Crystal record: Co21B6Ge2 (Fm-3m)

The starting structure is Materials Project mp-1193515.

Method
VASP relaxed the atoms and the lattice in PBE, with PBE PAW potentials (B, Co, Ge_d), a 520 eV cutoff, Gaussian smearing of 0.1 eV and 5×5×5 k-points along the computed cell's own vectors. The spins are collinear and spin–orbit coupling is left out, so no moment has an orbital part. An atom's moment is the part within a sphere round it, so the atoms' moments needn't add up to the cell's. In a test, such moments on V to Ni lay typically 0.2 to 0.4 μB from measured ordered moments.

Computing times, on virtual CPUs of a shared Intel Xeon server
Method | k-points | Work | Runs | Total CPU time
PBE (VASP) | 5×5×5 | 1 cell of 29 atoms, relaxed | 2 | 70 min
A total includes any relaxation, mostly from another method's geometry, and further runs for band edges, spin states, other properties or references, whose cells and meshes can differ.

The PBE formation energy is against the pure elements, each relaxed by the same method, and has no fitted corrections. In a test on known compounds, such values lay typically 0.05 eV per atom from measured enthalpies, and over 0.18 in one case of ten. It doesn't show whether the crystal is stable against other compounds.

Structure
The crystal is cubic, Fm-3m (No. 225), with a = 10.437 Å. These and the sites are of the conventional cell, and the computed one has 29 atoms.

Element | Site | Position | Spin moment in PBE (μB)
B | 24e | 0, 0, 0.2778 | −0.07
Co | 4a | 0, 0, 0 | 1.71
Co | 32f | 0.1195, 0.1195, 0.3805 | 0.52
Co | 48h | 0, 0.1677, 0.1677 | 1.23
Ge | 8c | 1/4, 1/4, 1/4 | −0.05

Results
Property | Method and value
Net spin moment of the 29-atom cell | PBE gives 19.80 μB
Formation energy | PBE gives −0.206 eV/atom
Volume | PBE gives 9.80 Å³ per atom

In PBE the state given has parallel spins, and no gap or one of under 0.1 eV. Its spins started with sizes of 2.5 μB on Co. The crystal was relaxed from a start with parallel spins. No other order was tried, so the true one is left open. The relaxation kept the symmetry of the atoms and their starting spins. Any distortions of under 0.02 Å were then averaged out.